Relaxed structures: RbTlCdSe2

The amount of Pb in RbTlCdSe2 was varied, by putting it in place of one Tl atom in cells of 30 and 20 atoms. In each cell the atoms and the lattice relaxed.

RbTlCdSe2 (C2/m), relaxed in r2SCAN (our DFT code):
{"group": "C2/m", "cell": {"a": 17.777, "b": 4.437, "c": 10.084, "beta": 120.22}, "sites": [["Cd", "4i", 0.0657, 0, 0.4312], ["Rb", "4i", 0.2339, 0, 0.2589], ["Se", "4i", 0.1131, 0, 0.7311], ["Se", "4i", 0.1157, 0.5, 0.3486], ["Tl", "4i", 0.0742, 0.5, 0.893]]}

RbTlCdSe2 (C2/m), relaxed in r2SCAN+rVV10 (our DFT code):
{"group": "C2/m", "cell": {"a": 17.397, "b": 4.421, "c": 9.767, "beta": 120.17}, "sites": [["Cd", "4i", 0.0703, 0, 0.4371], ["Rb", "4i", 0.2308, 0, 0.2381], ["Se", "4i", 0.1125, 0, 0.7427], ["Se", "4i", 0.1245, 0.5, 0.3592], ["Tl", "4i", 0.0651, 0.5, 0.8974]]}

RbTlCdSe2 (C2/m), relaxed in SCAN+rVV10 (VASP):
{"group": "C2/m", "cell": {"a": 17.552, "b": 4.417, "c": 9.707, "beta": 120.41}, "sites": [["Cd", "4i", 0.0657, 0, 0.4284], ["Rb", "4i", 0.2322, 0, 0.2445], ["Se", "4i", 0.1146, 0, 0.7418], ["Se", "4i", 0.1203, 0.5, 0.351], ["Tl", "4i", 0.0709, 0.5, 0.9028]]}

RbTlCdSe2 (C2/m), relaxed in LDA (CP2K):
{"group": "C2/m", "cell": {"a": 16.963, "b": 4.372, "c": 9.567, "beta": 120.01}, "sites": [["Cd", "4i", 0.0716, 0, 0.4409], ["Rb", "4i", 0.2301, 0, 0.2335], ["Se", "4i", 0.1138, 0, 0.7498], ["Se", "4i", 0.1287, 0.5, 0.365], ["Tl", "4i", 0.0615, 0.5, 0.8978]]}

Pb substituting for Tl in RbTlCdSe2 (C2/m), 16.7% Pb, relaxed in r2SCAN (our DFT code):
30
Lattice="4.9655 0 -8.5334 -8.8257 -6.6242 -0.1511 -8.8257 6.6242 -0.1511" pbc="T T T"
Tl -5.406 -4.309 -7.863
Tl -5.406 4.309 -7.863
Pb -5.323 0 -7.671
Rb -0.888 -2.241 -6.592
Rb -9.793 0 -6.634
Rb -0.888 2.241 -6.592
Se -7.043 -2.086 -6.427
Se 1.762 0 -6.407
Se -7.043 2.086 -6.427
Se -3.441 -4.404 -5.64
Se -3.48 0 -5.588
Se -3.441 4.404 -5.64
Cd -13.624 0 -5.17
Cd -4.78 -2.268 -4.843
Cd -4.78 2.268 -4.843
Cd -7.932 -2.178 -3.849
Cd 0.947 0 -3.832
Cd -7.932 2.178 -3.849
Se -9.243 -4.431 -3.287
Se -9.243 4.431 -3.287
Se -9.304 0 -3.158
Se -14.415 0 -2.601
Rb -11.781 -2.231 -2.335
Se -5.635 -2.184 -2.321
Rb -11.781 2.231 -2.335
Se -5.635 2.184 -2.321
Rb -2.933 0 -2.084
Tl -7.248 -4.465 -1.06
Tl -7.248 4.465 -1.06
Tl -7.33 0 -0.954

Pb substituting for Tl in RbTlCdSe2 (C2/m), 16.7% Pb, relaxed in PBEsol (our DFT code):
30
Lattice="4.8656 0 -8.3435 -8.7269 -6.5499 -0.1936 -8.7269 6.5499 -0.1936" pbc="T T T"
Tl -5.341 -4.25 -7.75
Tl -5.341 4.25 -7.75
Pb -5.246 0 -7.578
Rb -9.69 0 -6.555
Rb -0.881 -2.216 -6.49
Rb -0.881 2.216 -6.49
Se -6.977 -2.063 -6.357
Se -6.977 2.063 -6.357
Se 1.739 0 -6.316
Se -3.391 -4.351 -5.542
Se -3.416 0 -5.482
Se -3.391 4.351 -5.542
Cd -13.483 0 -5.152
Cd -4.742 -2.232 -4.78
Cd -4.742 2.232 -4.78
Cd -7.878 -2.156 -3.807
Cd 0.913 0 -3.761
Cd -7.878 2.156 -3.807
Se -9.199 -4.386 -3.284
Se -9.199 4.386 -3.284
Se -9.258 0 -3.13
Se -14.288 0 -2.604
Rb -11.695 -2.211 -2.34
Se -5.609 -2.16 -2.276
Rb -11.695 2.211 -2.34
Se -5.609 2.16 -2.276
Rb -2.938 0 -2.035
Tl -7.23 -4.421 -1.065
Tl -7.23 4.421 -1.065
Tl -7.27 0 -0.968

Pb substituting for Tl in RbTlCdSe2 (C2/m), 16.7% Pb, relaxed in r2SCAN+rVV10 (our DFT code):
30
Lattice="4.9503 0 -8.3751 -8.6818 -6.584 -0.0803 -8.6818 6.584 -0.0803" pbc="T T T"
Tl -5.22 -4.291 -7.656
Tl -5.22 4.291 -7.656
Pb -5.148 0 -7.493
Rb -0.825 -2.227 -6.535
Rb -9.589 0 -6.53
Rb -0.825 2.227 -6.535
Se -6.883 -2.079 -6.283
Se 1.79 0 -6.323
Se -6.883 2.079 -6.283
Se -3.29 -4.377 -5.431
Se -3.332 0 -5.398
Se -3.29 4.377 -5.431
Cd -13.33 0 -4.91
Cd -4.64 -2.25 -4.674
Cd -4.64 2.25 -4.674
Cd 0.941 0 -3.77
Cd -7.807 -2.167 -3.732
Cd -7.807 2.167 -3.732
Se -9.118 -4.406 -3.181
Se -9.118 4.406 -3.181
Se -9.183 0 -3.069
Se -14.16 0 -2.362
Se -5.529 -2.168 -2.173
Se -5.529 2.168 -2.173
Rb -11.572 -2.22 -2.08
Rb -11.572 2.22 -2.08
Rb -2.864 0 -1.917
Tl -7.162 -4.433 -0.952
Tl -7.162 4.433 -0.952
Tl -7.232 0 -0.869

Pb substituting for Tl in RbTlCdSe2 (C2/m), 16.7% Pb, relaxed in SCAN+rVV10 (VASP):
30
Lattice="4.9271 0 -8.3162 -8.7197 -6.5881 -0.1253 -8.7197 6.5881 -0.1253" pbc="T T T"
Tl -5.299 -4.279 -7.669
Tl -5.299 4.279 -7.669
Pb -5.21 0 -7.506
Rb -0.851 -2.217 -6.516
Rb -9.643 0 -6.527
Rb -0.851 2.217 -6.516
Se -6.949 -2.083 -6.281
Se 1.778 0 -6.303
Se -6.949 2.083 -6.281
Se -3.335 -4.374 -5.457
Se -3.335 4.374 -5.457
Se -3.386 0 -5.405
Cd -13.4 0 -4.993
Cd -4.696 -2.253 -4.699
Cd -4.696 2.253 -4.699
Cd -7.849 -2.188 -3.709
Cd 0.952 0 -3.741
Cd -7.849 2.188 -3.709
Se -9.177 -4.423 -3.208
Se -9.177 4.423 -3.208
Se -9.23 0 -3.089
Se -14.231 0 -2.434
Rb -11.64 -2.213 -2.15
Se -5.564 -2.179 -2.182
Rb -11.64 2.213 -2.15
Se -5.564 2.179 -2.182
Rb -2.908 0 -1.918
Tl -7.21 -4.452 -0.974
Tl -7.21 4.452 -0.974
Tl -7.267 0 -0.897

Pb substituting for Tl in RbTlCdSe2 (C2/m), 16.7% Pb, relaxed in HSE06 (our DFT code):
30
Lattice="4.9151 0 -8.7325 -8.9155 -6.6301 -0.259 -8.9155 6.6301 -0.259" pbc="T T T"
Tl -5.566 -4.313 -8.12
Tl -5.566 4.313 -8.12
Pb -5.513 0 -7.888
Rb -9.944 0 -6.783
Rb -0.952 -2.237 -6.64
Se -7.182 -2.082 -6.619
Se -7.182 2.082 -6.619
Rb -0.952 2.237 -6.64
Se 1.709 0 -6.49
Se -3.568 -4.41 -5.901
Se -3.615 0 -5.858
Se -3.568 4.41 -5.901
Cd -13.841 0 -5.514
Cd -4.901 -2.276 -5.085
Cd -4.901 2.276 -5.085
Cd -8.035 -2.175 -4.02
Cd -8.035 2.175 -4.02
Cd 0.927 0 -3.903
Se -9.347 -4.431 -3.452
Se -9.347 4.431 -3.452
Se -9.406 0 -3.311
Se -14.599 0 -2.93
Rb -11.948 -2.228 -2.695
Rb -11.948 2.228 -2.695
Se -5.717 -2.184 -2.552
Se -5.717 2.184 -2.552
Rb -3.008 0 -2.335
Tl -7.307 -4.459 -1.233
Tl -7.307 4.459 -1.233
Tl -7.403 0 -1.113

Pb substituting for Tl in RbTlCdSe2 (C2/m), 16.7% Pb, relaxed in LDA (CP2K):
30
Lattice="4.8573 0 -8.2577 -8.4634 -6.5031 -0.0473 -8.4634 6.5031 -0.0473" pbc="T T T"
Tl -5.014 -4.25 -7.503
Tl -5.014 4.25 -7.503
Pb -4.996 0 -7.328
Rb -0.782 -2.19 -6.462
Rb -0.782 2.19 -6.462
Rb -9.318 0 -6.436
Se 1.787 0 -6.269
Se -6.677 -2.068 -6.203
Se -6.677 2.068 -6.203
Se -3.135 -4.323 -5.284
Se -3.198 0 -5.282
Se -3.135 4.323 -5.284
Cd -12.953 0 -4.737
Cd -4.488 -2.222 -4.54
Cd -4.488 2.222 -4.54
Cd -7.608 -2.14 -3.68
Cd 0.936 0 -3.74
Cd -7.608 2.14 -3.68
Se -8.918 -4.357 -3.144
Se -8.997 0 -3.057
Se -8.918 4.357 -3.144
Se -13.79 0 -2.213
Se -5.395 -2.134 -2.069
Se -5.395 2.134 -2.069
Rb -11.267 -2.2 -1.961
Rb -11.267 2.2 -1.961
Rb -2.784 0 -1.852
Tl -7.019 -4.374 -0.918
Tl -7.019 4.374 -0.918
Tl -7.121 0 -0.845

Pb substituting for Tl in RbTlCdSe2 (C2/m), 25% Pb, relaxed in r2SCAN (our DFT code):
20
Lattice="0.0011 -8.8167 -0.0059 -8.8044 -2.2034 -0.1426 -3.8372 -2.2107 -8.6687" pbc="T T T"
Tl -5.264 -8.819 -7.892
Pb -5.309 -4.398 -7.69
Rb -9.658 -8.823 -6.752
Rb -9.738 -4.408 -6.7
Se -6.995 -11.104 -6.465
Se -7.006 -6.529 -6.468
Se -3.38 -8.809 -5.61
Se -3.469 -4.414 -5.613
Cd -4.765 -6.684 -4.869
Cd -4.746 -2.132 -4.859
Cd -7.903 -11.066 -3.892
Cd -7.905 -6.58 -3.893
Se -9.223 -8.821 -3.298
Se -9.299 -4.417 -3.204
Se -5.622 -6.6 -2.349
Se -5.61 -2.229 -2.346
Rb -2.941 -8.789 -2.125
Rb -2.952 -4.445 -2.124
Tl -7.28 -8.832 -1.038
Tl -7.34 -4.409 -0.985

Pb substituting for Tl in RbTlCdSe2 (C2/m), 25% Pb, relaxed in PBEsol (our DFT code):
20
Lattice="0.0069 -8.8303 -0.0168 -8.6317 -2.2012 -0.1595 -3.7772 -2.2223 -8.5437" pbc="T T T"
Tl -5.209 -8.822 -7.762
Pb -5.271 -4.415 -7.545
Rb -9.479 -8.835 -6.707
Rb -9.537 -4.415 -6.642
Se -6.852 -11.085 -6.426
Se -6.865 -6.572 -6.413
Se -3.29 -8.825 -5.54
Se -3.384 -4.424 -5.521
Cd -4.64 -6.7 -4.788
Cd -4.628 -2.138 -4.784
Cd -7.749 -11.074 -3.858
Cd -7.755 -6.595 -3.841
Se -9.07 -8.835 -3.313
Se -9.136 -4.422 -3.221
Se -5.512 -6.621 -2.288
Se -5.501 -2.23 -2.289
Rb -2.883 -8.807 -2.106
Rb -2.903 -4.454 -2.099
Tl -7.161 -8.853 -1.051
Tl -7.196 -4.418 -1.006

Pb substituting for Tl in RbTlCdSe2 (C2/m), 25% Pb, relaxed in r2SCAN+rVV10 (our DFT code):
20
Lattice="-0.0001 -8.7606 -0.0012 -8.665 -2.1906 -0.0714 -3.7112 -2.1926 -8.4507" pbc="T T T"
Tl -5.121 -8.771 -7.673
Pb -5.105 -4.365 -7.522
Rb -9.458 -8.767 -6.622
Rb -9.538 -4.379 -6.584
Se -6.84 -11.033 -6.31
Se -6.85 -6.489 -6.325
Se -3.239 -8.754 -5.413
Se -3.315 -4.386 -5.413
Cd -4.628 -6.635 -4.707
Cd -4.608 -2.125 -4.69
Cd -7.782 -10.99 -3.766
Cd -7.781 -6.539 -3.778
Se -9.106 -8.761 -3.188
Se -9.179 -4.387 -3.105
Se -5.517 -6.552 -2.205
Se -5.506 -2.213 -2.195
Rb -2.883 -8.731 -1.954
Rb -2.885 -4.414 -1.948
Tl -7.192 -8.765 -0.933
Tl -7.229 -4.383 -0.903

Pb substituting for Tl in RbTlCdSe2 (C2/m), 25% Pb, relaxed in HSE06 (our DFT code):
20
Lattice="0.0012 -8.8054 -0.0067 -8.8943 -2.2004 -0.2389 -3.9659 -2.2084 -8.9835" pbc="T T T"
Tl -5.377 -8.812 -8.18
Pb -5.523 -4.391 -7.9
Rb -9.811 -8.81 -6.909
Rb -9.888 -4.405 -6.845
Se -7.136 -11.085 -6.657
Se -7.143 -6.525 -6.662
Se -3.499 -8.799 -5.877
Se -3.609 -4.407 -5.89
Cd -4.882 -6.684 -5.105
Cd -4.87 -2.121 -5.094
Cd -7.997 -11.054 -4.061
Cd -7.996 -6.569 -4.064
Se -9.319 -8.809 -3.459
Se -9.389 -4.412 -3.351
Se -5.697 -6.597 -2.574
Se -5.689 -2.219 -2.568
Rb -3.003 -8.781 -2.379
Rb -3.025 -4.436 -2.38
Tl -7.335 -8.817 -1.202
Tl -7.403 -4.406 -1.134

Pb substituting for Tl in RbTlCdSe2 (C2/m), 25% Pb, relaxed in LDA (CP2K):
20
Lattice="0.0007 -8.7058 -0.0019 -8.4026 -2.1761 -0.0225 -3.5507 -2.1793 -8.3051" pbc="T T T"
Tl -4.905 -8.708 -7.514
Pb -4.968 -4.349 -7.324
Rb -9.145 -8.707 -6.518
Rb -9.21 -4.355 -6.483
Se -6.586 -10.941 -6.224
Se -6.594 -6.47 -6.232
Se -3.057 -8.698 -5.281
Se -3.157 -4.359 -5.302
Cd -4.416 -6.597 -4.55
Cd -4.399 -2.109 -4.54
Cd -7.533 -10.92 -3.704
Cd -7.526 -6.497 -3.703
Se -8.851 -8.704 -3.151
Se -8.93 -4.36 -3.091
Se -5.331 -6.508 -2.082
Se -5.325 -2.203 -2.08
Rb -2.763 -8.679 -1.87
Rb -2.77 -4.383 -1.878
Tl -6.994 -8.711 -0.899
Tl -7.065 -4.354 -0.866
